Trigonal WMo2VSe8 from first principles

The starting structure is that of MoSe2 (P6_3/mmc), with 1/4 of the Mo replaced by V and 1/4 of the Mo replaced by W in one ordered arrangement.

The geometry is from rVV10 (our DFT code, 420 eV cutoff) under symmetry constraints. Values from r2SCAN+D3(BJ) (our DFT code) and the hybrid HSE06+D3(BJ) (our DFT code) follow a separate relaxation.

Computing times, on virtual CPUs of a shared AMD EPYC server
Method | k-points | One run
rVV10 (our DFT code) | 11×11×1 | 1.9 min on 1 CPU
r2SCAN+D3(BJ) (our DFT code) | 11×11×1 | 1.9 min on 1 CPU
HSE06+D3(BJ) (our DFT code) | 10×10×1 | 2.5 min on 8 CPUs
One run is the wall time to compute the 12-atom cell from scratch, at fixed geometry with those k-points, plus any analysis of its bands, orbitals and charges, which differs between methods.

HSE06+D3(BJ) (our DFT code): In tests on layered crystals, this functional made a layer's own lattice about 1% too small, and put the layers about 3% too close. The density of states is a broadened average over interpolated bands, and can be 20% or more from the value at the Fermi level itself. Bulk WMo2VSe8 was computed with parallel spins. At its relaxed geometry under rVV10, the lower of two antiparallel starts ends within 15 meV per magnetic atom, so the true order is left open. The geometry comes from the rVV10 functional, which tends to make lattice constants too large, by up to about 3%.

The crystal is trigonal (P3m1). Its primitive cell in fractional coordinates:
a, b, c = 3.36, 3.36, 26.109 Å; α, β, γ = 90°, 90°, 120°
V 0.6667 0.3333 0.6253
Se 0.6667 0.3333 0.441
Se 0 0 0.1893
Se 0.6667 0.3333 0.3113
Se 0 0 0.0602
Se 0.6667 0.3333 0.9383
Se 0 0 0.687
Se 0.6667 0.3333 0.8092
Se 0 0 0.5636
Mo 0.6667 0.3333 0.1248
Mo 0 0 0.8738
W 0 0 0.3762

Property | rVV10 | r2SCAN+D3(BJ) | HSE06+D3(BJ)
Formation energy (eV/atom) | −0.572 | −0.739 | −0.751
Spin moment per atom (μB) | 0.08 | 0.08 | 0.08
Volume per atom (Å³) | 21.27 | 20.44 | 18.83
Bulk modulus (GPa) | 48 | 50 | n/a
Density of states within 0.4 eV of E_F (states/eV per atom) | 0.17 | n/a | n/a
Shear modulus (GPa) | 29 | 34 | n/a

It has no band gap in rVV10. VdW-DF2 in the program VASP disagrees on the volume per atom, giving 23.41 Å³.

At 0 K, rVV10 finds no imaginary vibration at the zone centre.